Ga2B2N3P (P-6m2)

This crystal was modelled from Al2B2N3P (P-6m2; itself made from BN by substitution) by replacing Al by Ga.

How was it computed?
The geometry is from rev-vdW-DF2 (VASP, 520 eV cutoff) under symmetry constraints.

Computing times, on virtual CPUs of a shared server
Method | k-points | One run
rev-vdW-DF2 (VASP) | 13×13×3 | 2.5 min on 1 CPU
r2SCAN+rVV10 (VASP) | 13×13×3 | 5.2 min on 2 CPUs
One run is the wall time to compute the 8-atom cell from scratch, at fixed geometry with those k-points, plus any analysis of its bands, orbitals and charges, which differs between methods.

A machine-learned potential finds that this structure, once disturbed, distorts and gains at least 1399 meV per atom. The formation energy's elemental references include orthorhombic P.

Where are the atoms?
data_Ga2B2N3P
_symmetry_space_group_name_H-M 'P-6m2'
_symmetry_Int_Tables_number 187
_cell_length_a 3.24
_cell_length_b 3.24
_cell_length_c 12.814
_cell_angle_alpha 90
_cell_angle_beta 90
_cell_angle_gamma 120
loop_
_atom_site_label
_atom_site_fract_x
_atom_site_fract_y
_atom_site_fract_z
B1 0.6667 0.3333 0.2677
N1 0 0 0.268
N2 0.3333 0.6667 0.5
Ga1 0 0 0
Ga2 0 0 0.5
P1 0.3333 0.6667 0

B has 3 N at 1.87 Å.

What is known of its stability?
In rev-vdW-DF2 it is unstable against its elements.

What does the calculation predict?
Method | Formation energy (eV/atom) | Volume per atom (Å³)
rev-vdW-DF2 | 1.110 | 14.56

It has no band gap in rev-vdW-DF2.